LaYMo2B2N2 (P4mm)

LaYMo2B2N2 was derived from LaYIr2B2N2 (P4mm) by replacing Ir by Mo.

We optimised the atoms and lattice with plane-wave r2SCAN in our DFT code, keeping the symmetry. For comparison we relaxed it with PBEsol (our DFT code) and the machine-learned potential PET-OMat-S.

Computing times, on virtual CPUs of a shared AMD EPYC server
Method | k-points | One run
r2SCAN (our DFT code) | 10×10×5 | 54 s on 1 CPU
PBEsol (our DFT code) | 10×10×5 | 36 s on 1 CPU
revTPSS (VASP) | 10×10×5 | not given
HSE06 (our DFT code) | 8×8×4 | 91 s on 4 CPUs
HSE12s (our DFT code) | 8×8×4 | 58 s on 4 CPUs
PET-OMat-S | n/a | under 1 s on 1 CPU
One run is the wall time to compute the 8-atom cell from scratch, at fixed geometry with those k-points, plus any analysis of its bands, orbitals and charges, which differs between methods.

The resistivity is only the part that phonons cause in a perfect, ordered crystal, by the Boltzmann equation with harmonic phonons and no thermal expansion. In tests, half of 74 compounds measured 1.1 to 2 times r2SCAN's value, or 1.2 to 2.1 times PBEsol's, in part from their defects. A quarter measured more, carbides often several times as much, and a few about a third less than was computed. The mean over directions is the inverse of the mean conductivity, and is near a polycrystal's value.

The crystal is tetragonal (P4mm). Its primitive cell in fractional coordinates:
a, b, c = 3.645, 3.645, 8.388 Å; α, β, γ = 90°, 90°, 90°
B 0 0 0.4744
B 0.5 0.5 0.8598
N 0 0 0.3029
N 0.5 0.5 0.0329
Y 0.5 0.5 0.3289
La 0 0 0.0062
Mo 0.5 0 0.6636
Mo 0 0.5 0.6636

Formation energy (eV/atom): r2SCAN gives −0.963, PBEsol gives −0.917, PET-OMat-S gives −0.865
Volume per atom (Å³): r2SCAN gives 13.93, PBEsol gives 13.57, PET-OMat-S gives 14.01
Resistivity from phonons at 300 K (mean over directions), in μΩ cm: r2SCAN gives 14.9, PBEsol gives 15.2
Bulk modulus (GPa): PBEsol gives 186, PET-OMat-S gives 170

It has no band gap in r2SCAN. It has none in HSE06 or HSE12s either.

At 0 K, r2SCAN finds no imaginary vibration in a supercell of 256 atoms.